Relaxed structures: SrCl2

Biaxial strain was applied to SrCl2 in the (001) plane. Positive strain is tensile. The atoms and the rest of the lattice relaxed, so that the only stress is the imposed one.

SrCl2 (Fm-3m), relaxed in r2SCAN+D3(BJ)-ATM (our DFT code):
{"group": "Fm-3m", "cell": {"a": 6.962}, "sites": [["Cl", "8c", 0.25, 0.25, 0.25], ["Sr", "4a", 0, 0, 0]]}

SrCl2 (Fm-3m), -2% biaxial strain in the (001) plane, relaxed in PBEsol (Quantum ESPRESSO):
{"group": "I4/mmm", "cell": {"a": 4.786, "c": 6.989}, "sites": [["Cl", "4d", 0, 0.5, 0.25], ["Sr", "2a", 0, 0, 0]]}

SrCl2 (Fm-3m), -2% biaxial strain in the (001) plane, relaxed in PBE (our DFT code):
{"group": "I4/mmm", "cell": {"a": 4.879, "c": 7.118}, "sites": [["Cl", "4d", 0, 0.5, 0.25], ["Sr", "2a", 0, 0, 0]]}

SrCl2 (Fm-3m), -2% biaxial strain in the (001) plane, relaxed in r2SCAN+D3(BJ)-ATM (our DFT code):
{"group": "I4/mmm", "cell": {"a": 4.824, "c": 7.042}, "sites": [["Cl", "4d", 0, 0.5, 0.25], ["Sr", "2a", 0, 0, 0]]}

SrCl2 (Fm-3m), -1% biaxial strain in the (001) plane, relaxed in PBEsol (Quantum ESPRESSO):
{"group": "I4/mmm", "cell": {"a": 4.835, "c": 6.946}, "sites": [["Cl", "4d", 0, 0.5, 0.25], ["Sr", "2a", 0, 0, 0]]}

SrCl2 (Fm-3m), -1% biaxial strain in the (001) plane, relaxed in PBE (our DFT code):
{"group": "I4/mmm", "cell": {"a": 4.929, "c": 7.079}, "sites": [["Cl", "4d", 0, 0.5, 0.25], ["Sr", "2a", 0, 0, 0]]}

SrCl2 (Fm-3m), -1% biaxial strain in the (001) plane, relaxed in r2SCAN+D3(BJ)-ATM (our DFT code):
{"group": "I4/mmm", "cell": {"a": 4.874, "c": 7.001}, "sites": [["Cl", "4d", 0, 0.5, 0.25], ["Sr", "2a", 0, 0, 0]]}

SrCl2 (Fm-3m), +1% biaxial strain in the (001) plane, relaxed in PBE (our DFT code):
{"group": "I4/mmm", "cell": {"a": 5.029, "c": 7.006}, "sites": [["Cl", "4d", 0, 0.5, 0.25], ["Sr", "2a", 0, 0, 0]]}

SrCl2 (Fm-3m), +1% biaxial strain in the (001) plane, relaxed in r2SCAN+D3(BJ)-ATM (our DFT code):
{"group": "I4/mmm", "cell": {"a": 4.972, "c": 6.926}, "sites": [["Cl", "4d", 0, 0.5, 0.25], ["Sr", "2a", 0, 0, 0]]}

SrCl2 (Fm-3m), +2% biaxial strain in the (001) plane, relaxed in PBE (our DFT code):
{"group": "I4/mmm", "cell": {"a": 5.078, "c": 6.974}, "sites": [["Cl", "4d", 0, 0.5, 0.25], ["Sr", "2a", 0, 0, 0]]}

SrCl2 (Fm-3m), +2% biaxial strain in the (001) plane, relaxed in r2SCAN+D3(BJ)-ATM (our DFT code):
{"group": "I4/mmm", "cell": {"a": 5.021, "c": 6.893}, "sites": [["Cl", "4d", 0, 0.5, 0.25], ["Sr", "2a", 0, 0, 0]]}

SrCl2 (Fm-3m), +2% biaxial strain in the (001) plane, other dimensions held, relaxed in PBEsol (Quantum ESPRESSO):
{"group": "I4/mmm", "cell": {"a": 4.981, "c": 6.906}, "sites": [["Cl", "4d", 0, 0.5, 0.25], ["Sr", "2a", 0, 0, 0]]}

SrCl2 (Fm-3m), +2% biaxial strain in the (001) plane, other dimensions held, relaxed in PBE (our DFT code):
{"group": "I4/mmm", "cell": {"a": 5.078, "c": 7.041}, "sites": [["Cl", "4d", 0, 0.5, 0.25], ["Sr", "2a", 0, 0, 0]]}

SrCl2 (Fm-3m), +2% biaxial strain in the (001) plane, other dimensions held, relaxed in r2SCAN+D3(BJ)-ATM (our DFT code):
{"group": "I4/mmm", "cell": {"a": 5.021, "c": 6.962}, "sites": [["Cl", "4d", 0, 0.5, 0.25], ["Sr", "2a", 0, 0, 0]]}
